Relaxed structures: S

Biaxial strain was applied to pure S in the (001) plane. Positive strain is tensile. The atoms and the rest of the lattice relaxed, so that the only stress is the imposed one.

S (C2221), relaxed in HSE06+D3 (VASP):
{"group": "C222_1", "cell": {"a": 5.418, "b": 8.52, "c": 4.854}, "sites": [["S", "8c", 0.1562, 0.0917, 0.6394]]}

S (C2221), -1.5% biaxial strain in the (001) plane, relaxed in HSE06+D3 (VASP):
{"group": "C222_1", "cell": {"a": 5.341, "b": 8.382, "c": 4.877}, "sites": [["S", "8c", 0.1582, 0.0927, 0.6397]]}

S (C2221), -1.5% biaxial strain in the (001) plane, relaxed in rev-vdW-DF2 (Quantum ESPRESSO):
{"group": "C222_1", "cell": {"a": 5.068, "b": 8.024, "c": 4.626}, "sites": [["S", "8c", 0.1818, 0.0994, 0.6714]]}

S (C2221), -1.5% biaxial strain in the (001) plane, relaxed in r2SCAN+D3(BJ) (VASP):
{"group": "C222_1", "cell": {"a": 5.165, "b": 7.797, "c": 4.809}, "sites": [["S", "8c", 0.1707, 0.0978, 0.6571]]}

S (C2221), -1.5% biaxial strain in the (001) plane, relaxed in LDA (VASP):
{"group": "C222_1", "cell": {"a": 4.904, "b": 7.899, "c": 4.433}, "sites": [["S", "8c", 0.1875, 0.1009, 0.6751]]}

S (C2221), -0.75% biaxial strain in the (001) plane, relaxed in HSE06+D3 (VASP):
{"group": "C222_1", "cell": {"a": 5.382, "b": 8.446, "c": 4.865}, "sites": [["S", "8c", 0.1571, 0.0923, 0.1395]]}

S (C2221), -0.75% biaxial strain in the (001) plane, relaxed in rev-vdW-DF2 (Quantum ESPRESSO):
{"group": "C222_1", "cell": {"a": 5.106, "b": 8.085, "c": 4.606}, "sites": [["S", "8c", 0.1806, 0.0992, 0.1714]]}

S (C2221), -0.75% biaxial strain in the (001) plane, relaxed in r2SCAN+D3(BJ) (VASP):
{"group": "C222_1", "cell": {"a": 5.204, "b": 7.856, "c": 4.789}, "sites": [["S", "8c", 0.1696, 0.0975, 0.6572]]}

S (C2221), -0.75% biaxial strain in the (001) plane, relaxed in LDA (VASP):
{"group": "C222_1", "cell": {"a": 4.941, "b": 7.959, "c": 4.411}, "sites": [["S", "8c", 0.1861, 0.1009, 0.6753]]}

S (C2221), +0.75% biaxial strain in the (001) plane, relaxed in HSE06+D3 (VASP):
{"group": "C222_1", "cell": {"a": 5.463, "b": 8.574, "c": 4.842}, "sites": [["S", "8c", 0.155, 0.0913, 0.1391]]}

S (C2221), +0.75% biaxial strain in the (001) plane, relaxed in rev-vdW-DF2 (Quantum ESPRESSO):
{"group": "C222_1", "cell": {"a": 5.184, "b": 8.207, "c": 4.567}, "sites": [["S", "8c", 0.178, 0.0988, 0.6715]]}

S (C2221), +0.75% biaxial strain in the (001) plane, relaxed in r2SCAN+D3(BJ) (VASP):
{"group": "C222_1", "cell": {"a": 5.283, "b": 7.975, "c": 4.759}, "sites": [["S", "8c", 0.1672, 0.0969, 0.6567]]}

S (C2221), +0.75% biaxial strain in the (001) plane, relaxed in LDA (VASP):
{"group": "C222_1", "cell": {"a": 5.016, "b": 8.08, "c": 4.367}, "sites": [["S", "8c", 0.1835, 0.1006, 0.6755]]}

S (C2221), +1.5% biaxial strain in the (001) plane, relaxed in HSE06+D3 (VASP):
{"group": "C222_1", "cell": {"a": 5.504, "b": 8.637, "c": 4.841}, "sites": [["S", "8c", 0.1534, 0.091, 0.1381]]}

S (C2221), +1.5% biaxial strain in the (001) plane, relaxed in rev-vdW-DF2 (Quantum ESPRESSO):
{"group": "C222_1", "cell": {"a": 5.222, "b": 8.269, "c": 4.547}, "sites": [["S", "8c", 0.1768, 0.0985, 0.1716]]}

S (C2221), +1.5% biaxial strain in the (001) plane, relaxed in r2SCAN+D3(BJ) (VASP):
{"group": "C222_1", "cell": {"a": 5.322, "b": 8.034, "c": 4.744}, "sites": [["S", "8c", 0.166, 0.0966, 0.6564]]}

S (C2221), +1.5% biaxial strain in the (001) plane, relaxed in LDA (VASP):
{"group": "C222_1", "cell": {"a": 5.053, "b": 8.14, "c": 4.347}, "sites": [["S", "8c", 0.1822, 0.1004, 0.6757]]}

S (C2221), +1.5% biaxial strain in the (001) plane, other dimensions held, relaxed in HSE06+D3 (VASP):
{"group": "C222_1", "cell": {"a": 5.504, "b": 8.637, "c": 4.859}, "sites": [["S", "8c", 0.1532, 0.0909, 0.138]]}

S (C2221), +1.5% biaxial strain in the (001) plane, other dimensions held, relaxed in rev-vdW-DF2 (Quantum ESPRESSO):
{"group": "C222_1", "cell": {"a": 5.222, "b": 8.269, "c": 4.586}, "sites": [["S", "8c", 0.1764, 0.0981, 0.1705]]}

S (C2221), +1.5% biaxial strain in the (001) plane, other dimensions held, relaxed in r2SCAN+D3(BJ) (VASP):
{"group": "C222_1", "cell": {"a": 5.322, "b": 8.034, "c": 4.775}, "sites": [["S", "8c", 0.1655, 0.0964, 0.6555]]}

S (C2221), +1.5% biaxial strain in the (001) plane, other dimensions held, relaxed in LDA (VASP):
{"group": "C222_1", "cell": {"a": 5.053, "b": 8.14, "c": 4.39}, "sites": [["S", "8c", 0.1818, 0.0998, 0.6746]]}
